Crystal record: GeSc2Te4 (Cccm)

GeSc2Te4 was modelled from GeBi2Te4 (I-4m2; itself made from GeSb2Te4 by substitution) by replacing Bi by Sc, then rearranging the Ge and Sc atoms into a pattern of space group Cccm.

PBEsol: plane-wave DFT (VASP), gave the structure
PBE0: hybrid DFT (VASP), at the PBEsol geometry
SevenNet-0: machine-learned potential, relaxed for itself

Computing times, on virtual CPUs of a shared server
Method | k-points | One run
PBEsol (VASP) | 4×4×3 | 4.9 min on 2 CPUs
PBE0 (VASP) | 2×2×2 | 7.4 min on 4 CPUs
SevenNet-0 | n/a | under 1 s on 1 CPU
One run is the wall time to compute the 14-atom cell from scratch, at fixed geometry with those k-points, plus any analysis of its bands, orbitals and charges, which differs between methods.

Spin-orbit coupling is left out of the properties listed below, though the crystal holds Te.

The crystal is orthorhombic (Cccm). Its primitive cell in POSCAR format:
GeSc2Te4
1.0
2.9338 2.9338 -5.7786
2.9338 2.9338 5.7786
5.7937 -5.7937 0
Ge Sc Te
2 4 8
Direct
0 0 0
0 0 0.5
0.5 0.5 0.5
0.5 0.5 0
0 0.5 0.25
0.5 0 0.75
0.2502 0.2517 0.75
0.7483 0.7498 0.25
0.7472 0.2528 0
0.2528 0.7472 0.5
0.7498 0.7483 0.75
0.2517 0.2502 0.25
0.2528 0.7472 0
0.7472 0.2528 0.5

Sc has 6 Te at 2.86 to 2.92 Å; Ge has 6 Te at 2.92 Å.

Property | Method and value
Band gap (eV) | PBEsol gives 0.16, PBE0 gives 1.49
Formation energy (eV/atom) | PBEsol gives −0.801, SevenNet-0 gives −0.838
Volume per atom (Å³) | PBEsol gives 28.06, SevenNet-0 gives 29.83
Bulk modulus (GPa) | SevenNet-0 gives 39

The PBEsol gap is so narrow that the bands may be crossed or inverted.

At 0 K, SevenNet-0 finds a vibration that is very soft or unstable. In PBEsol another ordering, of space group F222, lies 13 meV/atom lower.